Relaxed structures: Pd2AuCu2

The outermost plane of Pd on both faces of a (001) film of Pd2AuCu2 was replaced by Ni, Zn or Pt. The film has 10 atoms in its cell. They relaxed, at the in-plane lattice that an earlier step gave it.

A (001) film of Pd2AuCu2, about 9 Å thick ({110} on the underlying tetragonal axes), relaxed in PBEsol (our DFT code):
10
Lattice="3.8744 0 0 -1.9372 4.1492 0 0 0 20.6284" pbc="T T F"
Pd 0 0.803 6.609
Cu 1.937 2.237 7.398
Au 0 3.785 8.061
Cu 0 1.321 9.092
Pd 1.937 2.949 9.877
Pd 1.937 0.459 10.751
Cu 0 2.087 11.536
Au 1.937 3.772 12.567
Cu 1.937 1.171 13.23
Pd 0 2.605 14.019

A (001) film of Pd2AuCu2, about 9 Å thick ({110} on the underlying tetragonal axes), relaxed in r2SCAN (VASP):
10
Lattice="3.8744 0 0 -1.9372 4.1492 0 0 0 20.6284" pbc="T T F"
Pd 0 0.843 6.531
Cu 1.937 2.283 7.332
Au 0 3.827 8.029
Cu 0 1.335 9.061
Pd 1.937 2.949 9.854
Pd 1.937 0.46 10.774
Cu 0 2.074 11.567
Au 1.937 3.731 12.6
Cu 1.937 1.126 13.296
Pd 0 2.565 14.098

A (001) film of Pd2AuCu2, about 9 Å thick ({110} on the underlying tetragonal axes), with Ni for the outermost Pd, spin-polarized, relaxed in PBEsol (our DFT code):
10
Lattice="3.8744 0 0 -1.9372 4.1492 0 0 0 20.4103" pbc="T T F"
Ni 0 0.754 6.762
Cu 1.937 2.137 7.314
Au 0 3.729 7.875
Cu 0 1.319 9.02
Pd 1.937 2.959 9.772
Pd 1.937 0.45 10.638
Cu 0 2.089 11.39
Au 1.937 3.828 12.536
Cu 1.937 1.272 13.097
Ni 0 2.655 13.649

A (001) film of Pd2AuCu2, about 9 Å thick ({110} on the underlying tetragonal axes), with Ni for the outermost Pd, spin-polarized, relaxed in r2SCAN (VASP) (doubtful):
10
Lattice="3.8744 0 0 -1.9372 4.1492 0 0 0 20.4103" pbc="T T F"
Ni 0 0.672 6.62
Cu 1.937 2.149 7.247
Au 0 3.771 7.867
Cu 0 1.329 8.971
Pd 1.937 2.954 9.75
Pd 1.937 0.454 10.66
Cu 0 2.079 11.439
Au 1.937 3.787 12.543
Cu 1.937 1.259 13.163
Ni 0 2.737 13.79

A (001) film of Pd2AuCu2, about 9 Å thick ({110} on the underlying tetragonal axes), with Zn for the outermost Pd, relaxed in PBEsol (our DFT code):
10
Lattice="3.8744 0 0 -1.9372 4.1492 0 0 0 20.4103" pbc="T T F"
Zn 0 0.669 6.616
Cu 1.937 2.096 7.321
Au 0 3.723 7.887
Cu 0 1.313 9.004
Pd 1.937 2.953 9.769
Pd 1.937 0.455 10.641
Cu 0 2.095 11.406
Au 1.937 3.834 12.523
Cu 1.937 1.312 13.089
Zn 0 2.739 13.795

A (001) film of Pd2AuCu2, about 9 Å thick ({110} on the underlying tetragonal axes), with Zn for the outermost Pd, relaxed in r2SCAN (VASP):
10
Lattice="3.8744 0 0 -1.9372 4.1492 0 0 0 20.4103" pbc="T T F"
Zn 0 0.71 6.556
Cu 1.937 2.132 7.255
Au 0 3.753 7.842
Cu 0 1.326 8.983
Pd 1.937 2.953 9.747
Pd 1.937 0.455 10.663
Cu 0 2.082 11.427
Au 1.937 3.805 12.569
Cu 1.937 1.277 13.155
Zn 0 2.698 13.855

A (001) film of Pd2AuCu2, about 9 Å thick ({110} on the underlying tetragonal axes), with Pt for the outermost Pd, relaxed in PBEsol (our DFT code):
10
Lattice="3.8744 0 0 -1.9372 4.1492 0 0 0 20.4103" pbc="T T F"
Pt 0 0.874 6.568
Cu 1.937 2.359 7.124
Au 0 3.823 7.968
Cu 0 1.345 9.013
Pd 1.937 2.949 9.74
Pd 1.937 0.46 10.671
Cu 0 2.064 11.397
Au 1.937 3.735 12.442
Cu 1.937 1.049 13.286
Pt 0 2.534 13.842

A (001) film of Pd2AuCu2, about 9 Å thick ({110} on the underlying tetragonal axes), with Pt for the outermost Pd, relaxed in r2SCAN (VASP):
10
Lattice="3.8744 0 0 -1.9372 4.1492 0 0 0 20.4103" pbc="T T F"
Pt 0 0.917 6.499
Cu 1.937 2.416 7.044
Au 0 3.868 7.944
Cu 0 1.359 8.984
Pd 1.937 2.949 9.719
Pd 1.937 0.46 10.692
Cu 0 2.049 11.426
Au 1.937 3.69 12.466
Cu 1.937 0.992 13.366
Pt 0 2.491 13.911
